Relaxed structures: Ta2GaC

In Ta2GaC, one Ta atom in 16 was replaced by Cr or Co. All runs used one cell of 32 atoms, in which the atoms and the lattice relaxed.

Cr substituting for Ta in Ta2GaC (P63/mmc), 1 in 16, relaxed in r2SCAN:
{"group": "P3m1", "cell": {"a": 6.21, "c": 13.419}, "sites": [["C", "1b", "1/3", "2/3", 0.5019], ["C", "1b", "1/3", "2/3", 0.9988], ["C", "3d", 0.3316, 0.1658, 0.5045], ["C", "3d", 0.3362, 0.1681, 0.9988], ["Cr", "1a", 0, 0, 0.579], ["Ga", "1a", 0, 0, 0.2509], ["Ga", "1c", "2/3", "1/3", 0.7487], ["Ga", "3d", 0.0008, 0.5004, 0.2515], ["Ga", "3d", 0.1533, 0.3067, 0.7458], ["Ta", "1a", 0, 0, 0.9114], ["Ta", "1c", "2/3", "1/3", 0.0907], ["Ta", "1c", "2/3", "1/3", 0.4116], ["Ta", "3d", 0.0003, 0.5002, 0.5928], ["Ta", "3d", 0.0014, 0.5007, 0.9057], ["Ta", "3d", 0.1658, 0.3315, 0.4124], ["Ta", "3d", 0.1672, 0.3343, 0.0907]]}

Cr substituting for Ta in Ta2GaC (P63/mmc), 1 in 16, relaxed in PBEsol:
{"group": "P3m1", "cell": {"a": 6.18, "c": 13.369}, "sites": [["C", "1b", "1/3", "2/3", 0.5019], ["C", "1b", "1/3", "2/3", 0.9988], ["C", "3d", 0.33, 0.165, 0.5045], ["C", "3d", 0.3359, 0.168, 0.9989], ["Cr", "1a", 0, 0, 0.5792], ["Ga", "1a", 0, 0, 0.2508], ["Ga", "1c", "2/3", "1/3", 0.7489], ["Ga", "3d", 0, 0.5, 0.2515], ["Ga", "3d", 0.1544, 0.3089, 0.7458], ["Ta", "1a", 0, 0, 0.9113], ["Ta", "1c", "2/3", "1/3", 0.0904], ["Ta", "1c", "2/3", "1/3", 0.4121], ["Ta", "3d", 0.0003, 0.5002, 0.5926], ["Ta", "3d", 0.0012, 0.5006, 0.9061], ["Ta", "3d", 0.1659, 0.3317, 0.4124], ["Ta", "3d", 0.1671, 0.3342, 0.0904]]}

Cr substituting for Ta in Ta2GaC (P63/mmc), 1 in 16, relaxed in r2SCAN+rVV10:
{"group": "P3m1", "cell": {"a": 6.193, "c": 13.39}, "sites": [["C", "1b", "1/3", "2/3", 0.5019], ["C", "1b", "1/3", "2/3", 0.9988], ["C", "3d", 0.3314, 0.1657, 0.5046], ["C", "3d", 0.3363, 0.1682, 0.9988], ["Cr", "1a", 0, 0, 0.5794], ["Ga", "1a", 0, 0, 0.2509], ["Ga", "1c", "2/3", "1/3", 0.7487], ["Ga", "3d", 0.0008, 0.5004, 0.2515], ["Ga", "3d", 0.1532, 0.3063, 0.7457], ["Ta", "1a", 0, 0, 0.9112], ["Ta", "1c", "2/3", "1/3", 0.0909], ["Ta", "1c", "2/3", "1/3", 0.4114], ["Ta", "3d", 0.0004, 0.5002, 0.5931], ["Ta", "3d", 0.0014, 0.5007, 0.9054], ["Ta", "3d", 0.1658, 0.3316, 0.4122], ["Ta", "3d", 0.1671, 0.3343, 0.0909]]}

Cr substituting for Ta in Ta2GaC (P63/mmc), 1 in 16, relaxed in HSE06:
{"group": "P3m1", "cell": {"a": 6.202, "c": 13.43}, "sites": [["C", "1b", "1/3", "2/3", 0.5019], ["C", "1b", "1/3", "2/3", 0.9987], ["C", "3d", 0.3342, 0.1671, 0.5044], ["C", "3d", 0.3362, 0.1681, 0.9988], ["Cr", "1a", 0, 0, 0.5767], ["Ga", "1a", 0, 0, 0.2509], ["Ga", "1c", "2/3", "1/3", 0.7486], ["Ga", "3d", 0.002, 0.501, 0.2514], ["Ga", "3d", 0.1535, 0.307, 0.7458], ["Ta", "1a", 0, 0, 0.9117], ["Ta", "1c", "2/3", "1/3", 0.09], ["Ta", "1c", "2/3", "1/3", 0.4123], ["Ta", "3d", 0.0005, 0.5003, 0.5926], ["Ta", "3d", 0.0012, 0.5006, 0.9066], ["Ta", "3d", 0.1656, 0.3311, 0.4135], ["Ta", "3d", 0.1672, 0.3343, 0.0898]]}

Cr substituting for Ta in Ta2GaC (P63/mmc), 1 in 16, relaxed in HSE12:
{"group": "P3m1", "cell": {"a": 6.195, "c": 13.415}, "sites": [["C", "1b", "1/3", "2/3", 0.5017], ["C", "1b", "1/3", "2/3", 0.9987], ["C", "3d", 0.336, 0.168, 0.5043], ["C", "3d", 0.3363, 0.1681, 0.9989], ["Cr", "1a", 0, 0, 0.5765], ["Ga", "1a", 0, 0, 0.2509], ["Ga", "1c", "2/3", "1/3", 0.7486], ["Ga", "3d", 0.003, 0.5015, 0.2514], ["Ga", "3d", 0.1534, 0.3069, 0.746], ["Ta", "1a", 0, 0, 0.9117], ["Ta", "1c", "2/3", "1/3", 0.0901], ["Ta", "1c", "2/3", "1/3", 0.412], ["Ta", "3d", 0.0008, 0.5004, 0.5927], ["Ta", "3d", 0.0011, 0.5006, 0.9066], ["Ta", "3d", 0.1654, 0.3309, 0.4137], ["Ta", "3d", 0.1672, 0.3344, 0.0898]]}

Co substituting for Ta in Ta2GaC (P63/mmc), 1 in 16, relaxed in r2SCAN:
{"group": "P3m1", "cell": {"a": 6.224, "c": 13.359}, "sites": [["C", "1b", "1/3", "2/3", 0.5039], ["C", "1b", "1/3", "2/3", 0.9992], ["C", "3d", 0.3368, 0.1684, 0.5031], ["C", "3d", 0.337, 0.1685, 0.9987], ["Co", "1a", 0, 0, 0.5752], ["Ga", "1a", 0, 0, 0.2514], ["Ga", "1c", "2/3", "1/3", 0.7486], ["Ga", "3d", 0.0033, 0.5017, 0.252], ["Ga", "3d", 0.1517, 0.3033, 0.7454], ["Ta", "1a", 0, 0, 0.9114], ["Ta", "1c", "2/3", "1/3", 0.0915], ["Ta", "1c", "2/3", "1/3", 0.4095], ["Ta", "3d", 0.0006, 0.5003, 0.5939], ["Ta", "3d", 0.0017, 0.5008, 0.9056], ["Ta", "3d", 0.1659, 0.3319, 0.4139], ["Ta", "3d", 0.1668, 0.3337, 0.0906]]}

Co substituting for Ta in Ta2GaC (P63/mmc), 1 in 16, relaxed in PBEsol:
{"group": "P3m1", "cell": {"a": 6.191, "c": 13.326}, "sites": [["C", "1b", "1/3", "2/3", 0.5036], ["C", "1b", "1/3", "2/3", 0.9991], ["C", "3d", 0.3358, 0.1679, 0.5033], ["C", "3d", 0.3366, 0.1683, 0.9989], ["Co", "1a", 0, 0, 0.5741], ["Ga", "1a", 0, 0, 0.2512], ["Ga", "1c", "2/3", "1/3", 0.7487], ["Ga", "3d", 0.0024, 0.5012, 0.2519], ["Ga", "3d", 0.1526, 0.3051, 0.7457], ["Ta", "1a", 0, 0, 0.9114], ["Ta", "1c", "2/3", "1/3", 0.0913], ["Ta", "1c", "2/3", "1/3", 0.4101], ["Ta", "3d", 0.0008, 0.5004, 0.5936], ["Ta", "3d", 0.0013, 0.5006, 0.9061], ["Ta", "3d", 0.1661, 0.3322, 0.4137], ["Ta", "3d", 0.1668, 0.3337, 0.0904]]}

Co substituting for Ta in Ta2GaC (P63/mmc), 1 in 16, relaxed in r2SCAN+rVV10:
{"group": "P3m1", "cell": {"a": 6.207, "c": 13.328}, "sites": [["C", "1b", "1/3", "2/3", 0.5038], ["C", "1b", "1/3", "2/3", 0.9991], ["C", "3d", 0.3365, 0.1683, 0.5033], ["C", "3d", 0.3371, 0.1686, 0.9986], ["Co", "1a", 0, 0, 0.5763], ["Ga", "1a", 0, 0, 0.2513], ["Ga", "1c", "2/3", "1/3", 0.7485], ["Ga", "3d", 0.0032, 0.5016, 0.252], ["Ga", "3d", 0.1512, 0.3024, 0.7453], ["Ta", "1a", 0, 0, 0.9112], ["Ta", "1c", "2/3", "1/3", 0.0917], ["Ta", "1c", "2/3", "1/3", 0.4095], ["Ta", "3d", 0.0008, 0.5004, 0.5942], ["Ta", "3d", 0.0018, 0.5009, 0.9051], ["Ta", "3d", 0.1659, 0.3318, 0.4136], ["Ta", "3d", 0.1668, 0.3337, 0.0907]]}

Co substituting for Ta in Ta2GaC (P63/mmc), 1 in 16, relaxed in HSE06:
{"group": "P3m1", "cell": {"a": 6.214, "c": 13.4}, "sites": [["C", "1b", "1/3", "2/3", 0.5038], ["C", "1b", "1/3", "2/3", 0.9997], ["C", "3d", 0.3361, 0.168, 0.9992], ["C", "3d", 0.3378, 0.1689, 0.5025], ["Co", "1a", 0, 0, 0.5693], ["Ga", "1a", 0, 0, 0.2515], ["Ga", "1c", "2/3", "1/3", 0.7489], ["Ga", "3d", 0.0027, 0.5013, 0.252], ["Ga", "3d", 0.1536, 0.3072, 0.7459], ["Ta", "1a", 0, 0, 0.9115], ["Ta", "1c", "2/3", "1/3", 0.0911], ["Ta", "1c", "2/3", "1/3", 0.4103], ["Ta", "3d", 0.0006, 0.5003, 0.593], ["Ta", "3d", 0.0014, 0.5007, 0.9073], ["Ta", "3d", 0.1661, 0.3322, 0.4146], ["Ta", "3d", 0.1668, 0.3336, 0.0902]]}

Co substituting for Ta in Ta2GaC (P63/mmc), 1 in 16, relaxed in HSE12:
{"group": "P3m1", "cell": {"a": 6.209, "c": 13.382}, "sites": [["C", "1b", "1/3", "2/3", 0.5038], ["C", "1b", "1/3", "2/3", 0.9999], ["C", "3d", 0.336, 0.168, 0.9993], ["C", "3d", 0.3381, 0.1691, 0.5024], ["Co", "1a", 0, 0, 0.5674], ["Ga", "1a", 0, 0, 0.2516], ["Ga", "1c", "2/3", "1/3", 0.7489], ["Ga", "3d", 0.0023, 0.5012, 0.2521], ["Ga", "3d", 0.1535, 0.3071, 0.746], ["Ta", "1a", 0, 0, 0.9113], ["Ta", "1c", "2/3", "1/3", 0.0913], ["Ta", "1c", "2/3", "1/3", 0.4104], ["Ta", "3d", 0.0007, 0.5003, 0.593], ["Ta", "3d", 0.0015, 0.5008, 0.9075], ["Ta", "3d", 0.1661, 0.3322, 0.4147], ["Ta", "3d", 0.1668, 0.3336, 0.0904]]}
